Computed properties of LuYIr6B2C2 (P-6m2)

LuYIr6B2C2 was modelled from LuLaIr6B4 (P6/mmm; itself made from LuIr3B2 by substitution) by replacing La by Y, then replacing 50% of the B by C in an ordered pattern.

Method
Structure relaxed by PBE in the program GPAW. Also run on that structure: SCAN (VASP). Relaxed separately: the machine-learned potential SevenNet-l3i5.

Computing times, on virtual CPUs of a shared server
Method | k-points | One run
PBE (GPAW) | 6×6×5 | 2.5 min on 6 CPUs
SCAN (VASP) | 6×6×5 | not given
SevenNet-l3i5 | n/a | 1.1 s on 1 CPU
One run is the wall time to compute the 12-atom cell from scratch, at fixed geometry with those k-points, plus any analysis of its bands, orbitals and charges, which differs between methods.

A machine-learned potential finds that this structure, once disturbed, distorts and gains at least 51 meV per atom. The density of states is a broadened average over interpolated bands, and can be 20% or more from the value at the Fermi level itself. The formation energy's elemental references include diamond-cubic C.

Structure
Hexagonal, P-6m2 (No. 187), with a = 5.391 Å, c = 6.324 Å
C 1e (2/3, 1/3, 0), 1d (1/3, 2/3, 1/2)
B 1c (1/3, 2/3, 0), 1f (2/3, 1/3, 1/2)
Y 1b (0, 0, 1/2)
Lu 1a (0, 0, 0)
Ir 6n (0.5001, 0.0002, 0.248)

Properties
Formation energy (eV/atom): PBE gives −0.273, SevenNet-l3i5 gives −0.287
Volume per atom (Å³): PBE gives 13.27, SevenNet-l3i5 gives 13.25
Density of states within 0.4 eV of E_F (states/eV per atom): PBE gives 0.38, SCAN gives 0.32

It has no band gap in PBE, and the states at the Fermi level are mainly Ir d.

Stability
At 0 K, SevenNet-l3i5 finds it unstable, with imaginary vibration at the zone centre (down to 199i cm⁻¹).